Relaxed structures: BP

The crystal structure of BP was changed from wurtzite to zinc blende, NiAs type or rocksalt. The composition was held, and the atoms and the lattice relaxed within each structure's symmetry.

BP (P63mc), relaxed in MS2 (VASP):
{"group": "P6_3mc", "cell": {"a": 3.182, "c": 5.273}, "sites": [["B", "2b", "1/3", "2/3", 0.0003], ["P", "2b", "1/3", "2/3", 0.3747]]}

BP (P63/mmc), unstable to distortion according to a learned potential, relaxed in PBEsol+D3(BJ) (GPAW):
{"group": "P6_3/mmc", "cell": {"a": 3.013, "c": 5.015}, "sites": [["B", "2a", 0, 0, 0], ["P", "2c", "1/3", "2/3", 0.25]]}

BP (P63/mmc), unstable to distortion according to a learned potential, relaxed in MS2 (VASP):
{"group": "P6_3/mmc", "cell": {"a": 3.044, "c": 5.015}, "sites": [["B", "2a", 0, 0, 0], ["P", "2c", "1/3", "2/3", 0.25]]}

BP (Fm-3m), relaxed in PBEsol+D3(BJ) (GPAW):
{"group": "Fm-3m", "cell": {"a": 4.253}, "sites": [["B", "4a", 0, 0, 0], ["P", "4b", 0, 0, 0.5]]}

BP (Fm-3m), relaxed in MS2 (VASP):
{"group": "Fm-3m", "cell": {"a": 4.276}, "sites": [["B", "4a", 0, 0, 0], ["P", "4b", 0, 0, 0.5]]}
